Relaxed structures: CoNiSi4

In CoNiSi4, one Si atom in 16 (10-fold site) was replaced by Ga, In or Sn. All runs used one cell of 24 atoms, in which the atoms and the lattice relaxed.

Ga substituting for Si (10-fold site) in CoNiSi4 (R-3m), 1 in 16, relaxed in LDA (VASP):
{"group": "R3m", "cell": {"a": 7.527, "c": 18.441}, "sites": [["Co", "3a", 0, 0, 0.4998], ["Co", "9b", 0.0073, 0.5037, 0.501], ["Ga", "3a", 0, 0, 0.1261], ["Ni", "3a", 0, 0, 0.9975], ["Ni", "9b", 0.0001, 0.5001, 0], ["Si", "3a", 0, 0, 0.3768], ["Si", "3a", 0, 0, 0.6231], ["Si", "3a", 0, 0, 0.8732], ["Si", "9b", 0, 0.5, 0.8731], ["Si", "9b", 0, 0.5, 0.6233], ["Si", "9b", 0.0001, 0.5, 0.1269], ["Si", "9b", 0.0003, 0.5002, 0.3769]]}

In substituting for Si (10-fold site) in CoNiSi4 (R-3m), 1 in 16, relaxed in LDA (VASP):
{"group": "R3m", "cell": {"a": 7.589, "c": 18.577}, "sites": [["Co", "3a", 0, 0, 0.4997], ["Co", "9b", 0.0154, 0.5077, 0.5019], ["In", "3a", 0, 0, 0.1251], ["Ni", "3a", 0, 0, 0.9941], ["Ni", "9b", 0.0009, 0.5004, 0.0001], ["Si", "3a", 0, 0, 0.3769], ["Si", "3a", 0, 0, 0.6232], ["Si", "3a", 0, 0, 0.873], ["Si", "9b", 0.0004, 0.5002, 0.1271], ["Si", "9b", 0.0066, 0.5033, 0.3758], ["Si", "9b", 0.1667, 0.3335, 0.9566], ["Si", "9b", 0.1692, 0.3384, 0.2078]]}

Sn substituting for Si (10-fold site) in CoNiSi4 (R-3m), 1 in 16, relaxed in LDA (VASP):
{"group": "R3m", "cell": {"a": 7.586, "c": 18.606}, "sites": [["Co", "3a", 0, 0, 0.5001], ["Co", "9b", 0.1729, 0.3458, 0.8319], ["Ni", "3a", 0, 0, 0.0051], ["Ni", "9b", 0.1672, 0.3345, 0.3333], ["Si", "3a", 0, 0, 0.1269], ["Si", "3a", 0, 0, 0.377], ["Si", "3a", 0, 0, 0.6228], ["Si", "9b", 0.0066, 0.5033, 0.125], ["Si", "9b", 0.1667, 0.3334, 0.2062], ["Si", "9b", 0.1668, 0.3336, 0.7104], ["Si", "9b", 0.1709, 0.3418, 0.9578], ["Sn", "3a", 0, 0, 0.8748]]}
